Relaxed structures: C2N4O4Te3

Hydrostatic pressure was applied to C2N4O4Te3. The atoms and the lattice relaxed at each pressure.

C2N4O4Te3 (C2/c), at 1.5 GPa, relaxed in HSE06+D3 (VASP):
{"group": "C2/c", "cell": {"a": 14.024, "b": 8.95, "c": 8.585, "beta": 126.47}, "sites": [["C", "8f", 0.0475, 0.0498, 0.7457], ["N", "8f", 0.1056, 0.188, 0.7674], ["N", "8f", 0.1181, 0.2992, 0.2694], ["O", "8f", 0.1182, 0.2856, 0.879], ["O", "8f", 0.1479, 0.1987, 0.6749], ["Te", "4e", 0, 0.4166, 0.25], ["Te", "8f", 0.1609, 0.104, 0.2491]]}

C2N4O4Te3 (C2/c), at 1.5 GPa, relaxed in rVV10 (our DFT code):
{"group": "C2/c", "cell": {"a": 13.931, "b": 8.918, "c": 8.403, "beta": 126.93}, "sites": [["C", "8f", 0.047, 0.0468, 0.3514], ["N", "8f", 0.1054, 0.1848, 0.4488], ["N", "8f", 0.126, 0.3136, 0.9761], ["O", "8f", 0.1214, 0.2878, 0.3644], ["O", "8f", 0.1471, 0.1938, 0.6322], ["Te", "4e", 0, 0.4311, 0.75], ["Te", "8f", 0.1647, 0.1121, 0.0821]]}

C2N4O4Te3 (C2/c), at 1.5 GPa, relaxed in r2SCAN+D3(BJ) (our DFT code):
{"group": "C2/c", "cell": {"a": 13.858, "b": 8.947, "c": 8.379, "beta": 126.59}, "sites": [["C", "8f", 0.047, 0.0489, 0.7425], ["N", "8f", 0.105, 0.1872, 0.7617], ["N", "8f", 0.1221, 0.3031, 0.2719], ["O", "8f", 0.1197, 0.2864, 0.8765], ["O", "8f", 0.1458, 0.1969, 0.6628], ["Te", "4e", 0, 0.42, 0.25], ["Te", "8f", 0.1635, 0.1061, 0.2486]]}

C2N4O4Te3 (C2/c), at 3 GPa, relaxed in HSE06+D3 (VASP):
{"group": "C2/c", "cell": {"a": 13.748, "b": 8.834, "c": 8.308, "beta": 126.87}, "sites": [["C", "8f", 0.0473, 0.0481, 0.3517], ["N", "8f", 0.106, 0.1867, 0.4481], ["N", "8f", 0.12, 0.3035, 0.9702], ["O", "8f", 0.1203, 0.2877, 0.3619], ["O", "8f", 0.1477, 0.1961, 0.6291], ["Te", "4e", 0, 0.4225, 0.75], ["Te", "8f", 0.1635, 0.1066, 0.0778]]}

C2N4O4Te3 (C2/c), at 3 GPa, relaxed in r2SCAN+D3(BJ) (our DFT code):
{"group": "C2/c", "cell": {"a": 13.566, "b": 8.844, "c": 8.167, "beta": 126.43}, "sites": [["C", "8f", 0.0469, 0.0481, 0.3532], ["N", "8f", 0.1052, 0.1871, 0.4512], ["N", "8f", 0.1234, 0.306, 0.9753], ["O", "8f", 0.1213, 0.2889, 0.3657], ["O", "8f", 0.1459, 0.1958, 0.635], ["Te", "4e", 0, 0.4242, 0.75], ["Te", "8f", 0.1659, 0.1073, 0.0827]]}

C2N4O4Te3 (C2/c), at 6 GPa, relaxed in HSE06+D3 (VASP):
{"group": "C2/c", "cell": {"a": 12.997, "b": 8.687, "c": 7.983, "beta": 125.22}, "sites": [["C", "8f", 0.0471, 0.0462, 0.8548], ["N", "8f", 0.1064, 0.1851, 0.9535], ["N", "8f", 0.1218, 0.3085, 0.475], ["O", "8f", 0.1229, 0.2911, 0.8681], ["O", "8f", 0.148, 0.192, 0.1395], ["Te", "4e", 0, 0.4298, 0.25], ["Te", "8f", 0.1671, 0.1097, 0.5849]]}

C2N4O4Te3 (C2/c), at 6 GPa, relaxed in r2SCAN+D3(BJ) (our DFT code):
{"group": "C2/c", "cell": {"a": 12.953, "b": 8.697, "c": 7.901, "beta": 125.06}, "sites": [["C", "8f", 0.0465, 0.0472, 0.8556], ["N", "8f", 0.1053, 0.1868, 0.9553], ["N", "8f", 0.125, 0.3104, 0.4803], ["O", "8f", 0.124, 0.2925, 0.8708], ["O", "8f", 0.1452, 0.1938, 0.1431], ["Te", "4e", 0, 0.4301, 0.25], ["Te", "8f", 0.1695, 0.1094, 0.5893]]}

C2N4O4Te3 (C2/c), at 6 GPa, relaxed in rVV10 (VASP):
{"group": "C2/c", "cell": {"a": 12.896, "b": 8.664, "c": 8.0, "beta": 124.8}, "sites": [["C", "8f", 0.0456, 0.0464, 0.8553], ["N", "8f", 0.1049, 0.1856, 0.9544], ["N", "8f", 0.1293, 0.3193, 0.4838], ["O", "8f", 0.1258, 0.295, 0.8717], ["O", "8f", 0.145, 0.1928, 0.1439], ["Te", "4e", 0, 0.4392, 0.25], ["Te", "8f", 0.1705, 0.1142, 0.5948]]}
